Crystal record: Co3IrSi4 (R3)

This crystal was derived from Co3NiSi4 (R3; itself made from CoSi by substitution) by replacing Ni by Ir.

How was it computed?
The geometry is from PBE (VASP, 450 eV cutoff) under symmetry constraints. Values from the machine-learned potential SevenNet-l3i5 follow a separate relaxation.

Computing times, on virtual CPUs of a shared server
Method | k-points | One run
PBE (VASP) | 8×8×8 | 89 s on 1 CPU
SevenNet-l3i5 | n/a | under 1 s on 1 CPU
One run is the wall time to compute the 8-atom cell from scratch, at fixed geometry with those k-points, plus any analysis of its bands, orbitals and charges, which differs between methods.

The properties listed below are for a state with no moment on Co.

Where are the atoms?
The crystal is trigonal (R3). Its primitive cell in fractional coordinates:
a, b, c = 4.532, 4.532, 4.532 Å; α, β, γ = 89.91°, 89.91°, 89.91°
Si 0.8319 0.8319 0.8319
Si 0.6552 0.1615 0.3596
Si 0.3596 0.6552 0.1615
Si 0.1615 0.3596 0.6552
Co 0.3557 0.8475 0.6461
Co 0.6461 0.3557 0.8475
Co 0.8475 0.6461 0.3557
Ir 0.1424 0.1424 0.1424

What is known of its stability?
At 0 K, SevenNet-l3i5 finds no imaginary vibration in a supercell of 64 atoms.

What does the calculation predict?
Method | Formation energy (eV/atom) | Volume per atom (Å³) | Bulk modulus (GPa)
PBE | −0.588 | 11.63 | n/a
SevenNet-l3i5 | −0.607 | 11.62 | 221

It has no band gap in PBE.